Relaxed structures: Sn2SSe

Biaxial strain was applied to Sn2SSe in the (001) plane. Positive strain is tensile. Indices refer to the conventional cell of the ordered crystal (Amm2). The atoms and the rest of the lattice relaxed, so that the only stress is the imposed one.

Sn2SSe (Amm2), -0.5% biaxial strain in the (001) plane, relaxed in rev-vdW-DF2 (VASP):
{"group": "Amm2", "cell": {"a": 4.173, "b": 4.165, "c": 11.633}, "sites": [["S", "2a", 0, 0, 0.3521], ["Se", "2b", 0.5, 0, 0.642], ["Sn", "2a", 0, 0, 0.1281], ["Sn", "2b", 0.5, 0, 0.8778]]}

Sn2SSe (Amm2), -1% biaxial strain in the (001) plane, relaxed in rev-vdW-DF2 (VASP):
{"group": "Amm2", "cell": {"a": 4.152, "b": 4.144, "c": 11.652}, "sites": [["S", "2a", 0, 0, 0.3515], ["Se", "2b", 0.5, 0, 0.6427], ["Sn", "2a", 0, 0, 0.1275], ["Sn", "2b", 0.5, 0, 0.8784]]}

Sn2SSe (Amm2), -1.5% biaxial strain in the (001) plane, relaxed in rev-vdW-DF2 (VASP):
{"group": "Amm2", "cell": {"a": 4.131, "b": 4.123, "c": 11.674}, "sites": [["S", "2a", 0, 0, 0.3508], ["Se", "2b", 0.5, 0, 0.6435], ["Sn", "2a", 0, 0, 0.1267], ["Sn", "2b", 0.5, 0, 0.879]]}

Sn2SSe (Amm2), -1.5% biaxial strain in the (001) plane, other dimensions held, relaxed in rev-vdW-DF2 (VASP):
{"group": "Amm2", "cell": {"a": 4.131, "b": 4.123, "c": 11.612}, "sites": [["S", "2a", 0, 0, 0.3515], ["Se", "2b", 0.5, 0, 0.6427], ["Sn", "2a", 0, 0, 0.1265], ["Sn", "2b", 0.5, 0, 0.8793]]}
